Relaxed structures: TiPd3

The amount of As in TiPd3 was varied, by putting it in place of one Ti atom (site 2 of 2) in cells of 48 and 16 atoms. In each cell the atoms and the lattice relaxed.

TiPd3 (P63/mmc), relaxed in LAK (VASP):
{"group": "P6_3/mmc", "cell": {"a": 5.633, "c": 9.176}, "sites": [["Pd", "6g", 0, 0.5, 0], ["Pd", "6h", 0.1656, 0.3313, 0.75], ["Ti", "2a", 0, 0, 0], ["Ti", "2c", "1/3", "2/3", 0.25]]}

As substituting for Ti (site 2 of 2) in TiPd3 (P63/mmc), 8.33% As, relaxed in r2SCAN (our DFT code):
{"group": "P-62m", "cell": {"a": 9.553, "c": 8.983}, "sites": [["As", "1b", 0, 0, 0.5], ["Pd", "3f", 0, 0.1671, 0], ["Pd", "3g", 0, 0.5, 0.5], ["Pd", "6i", 0, 0.8305, 0.2463], ["Pd", "6j", 0.1665, 0.4999, 0], ["Pd", "6k", 0.1677, 0.3362, 0.5], ["Pd", "12l", 0.1667, 0.6659, 0.25], ["Ti", "2d", "1/3", "2/3", 0.5], ["Ti", "3f", 0, 0.6702, 0], ["Ti", "6i", 0, 0.3363, 0.248]]}

As substituting for Ti (site 2 of 2) in TiPd3 (P63/mmc), 8.33% As, relaxed in PBEsol (our DFT code):
{"group": "P-62m", "cell": {"a": 9.486, "c": 8.925}, "sites": [["As", "1b", 0, 0, 0.5], ["Pd", "3f", 0, 0.1667, 0], ["Pd", "3g", 0, 0.5002, 0.5], ["Pd", "6i", 0, 0.831, 0.2469], ["Pd", "6j", 0.1668, 0.5002, 0], ["Pd", "6k", 0.1678, 0.3357, 0.5], ["Pd", "12l", 0.1667, 0.666, 0.25], ["Ti", "2d", "1/3", "2/3", 0.5], ["Ti", "3f", 0, 0.6694, 0], ["Ti", "6i", 0, 0.3359, 0.2483]]}

As substituting for Ti (site 2 of 2) in TiPd3 (P63/mmc), 8.33% As, relaxed in HSE06 (our DFT code):
{"group": "P-62m", "cell": {"a": 9.537, "c": 8.961}, "sites": [["As", "1b", 0, 0, 0.5], ["Pd", "3f", 0, 0.1672, 0], ["Pd", "3g", 0, 0.5001, 0.5], ["Pd", "6i", 0, 0.8302, 0.2464], ["Pd", "6j", 0.1664, 0.4994, 0], ["Pd", "6k", 0.1675, 0.3364, 0.5], ["Pd", "12l", 0.1665, 0.6655, 0.25], ["Ti", "2d", "1/3", "2/3", 0.5], ["Ti", "3f", 0, 0.6713, 0], ["Ti", "6i", 0, 0.3362, 0.2481]]}

As substituting for Ti (site 2 of 2) in TiPd3 (P63/mmc), 8.33% As, relaxed in HISS (our DFT code):
{"group": "P-62m", "cell": {"a": 9.523, "c": 8.942}, "sites": [["As", "1b", 0, 0, 0.5], ["Pd", "3f", 0, 0.8326, 0], ["Pd", "3g", 0, 0.4999, 0.5], ["Pd", "6i", 0, 0.1699, 0.2464], ["Pd", "6j", 0.1662, 0.6671, 0], ["Pd", "6k", 0.1672, 0.8308, 0.5], ["Pd", "12l", 0.1665, 0.5012, 0.25], ["Ti", "2d", "1/3", "2/3", 0.5], ["Ti", "3f", 0, 0.3278, 0], ["Ti", "6i", 0, 0.6637, 0.2482]]}

As substituting for Ti (site 2 of 2) in TiPd3 (P63/mmc), 25% As, relaxed in r2SCAN (our DFT code):
{"group": "P-6", "cell": {"a": 5.519, "c": 9.055}, "sites": [["As", "1e", "2/3", "1/3", 0], ["Pd", "3j", 0.1184, 0.7829, 0], ["Pd", "3k", 0.0002, 0.5139, 0.5], ["Pd", "6l", 0.3296, 0.1409, 0.2532], ["Ti", "1b", 0, 0, 0.5], ["Ti", "2h", "1/3", "2/3", 0.2596]]}

As substituting for Ti (site 2 of 2) in TiPd3 (P63/mmc), 25% As, relaxed in PBEsol (our DFT code):
{"group": "P-6", "cell": {"a": 5.478, "c": 8.986}, "sites": [["As", "1e", "2/3", "1/3", 0], ["Pd", "3j", 0.1241, 0.7896, 0], ["Pd", "3k", 0.4897, 0.4894, 0.5], ["Pd", "6l", 0.3299, 0.146, 0.2529], ["Ti", "1b", 0, 0, 0.5], ["Ti", "2h", "1/3", "2/3", 0.2585]]}

As substituting for Ti (site 2 of 2) in TiPd3 (P63/mmc), 25% As, relaxed in LAK (VASP):
{"group": "P-6", "cell": {"a": 5.659, "c": 9.245}, "sites": [["As", "1e", "2/3", "1/3", 0], ["Pd", "3j", 0.1109, 0.7723, 0], ["Pd", "3k", 0.0018, 0.5234, 0.5], ["Pd", "6l", 0.3293, 0.1298, 0.253], ["Ti", "1b", 0, 0, 0.5], ["Ti", "2h", "1/3", "2/3", 0.2608]]}

As substituting for Ti (site 2 of 2) in TiPd3 (P63/mmc), 25% As, relaxed in HSE06 (our DFT code):
{"group": "P-6", "cell": {"a": 5.512, "c": 9.031}, "sites": [["As", "1e", "2/3", "1/3", 0], ["Pd", "3j", 0.1129, 0.777, 0], ["Pd", "3k", 0.0007, 0.52, 0.5], ["Pd", "6l", 0.3295, 0.1331, 0.2526], ["Ti", "1b", 0, 0, 0.5], ["Ti", "2h", "1/3", "2/3", 0.2596]]}

As substituting for Ti (site 2 of 2) in TiPd3 (P63/mmc), 25% As, relaxed in HISS (our DFT code):
{"group": "P-6", "cell": {"a": 5.506, "c": 9.018}, "sites": [["As", "1e", "2/3", "1/3", 0], ["Pd", "3j", 0.1085, 0.772, 0], ["Pd", "3k", 0.001, 0.5262, 0.5], ["Pd", "6l", 0.3299, 0.1269, 0.2523], ["Ti", "1b", 0, 0, 0.5], ["Ti", "2h", "1/3", "2/3", 0.2593]]}
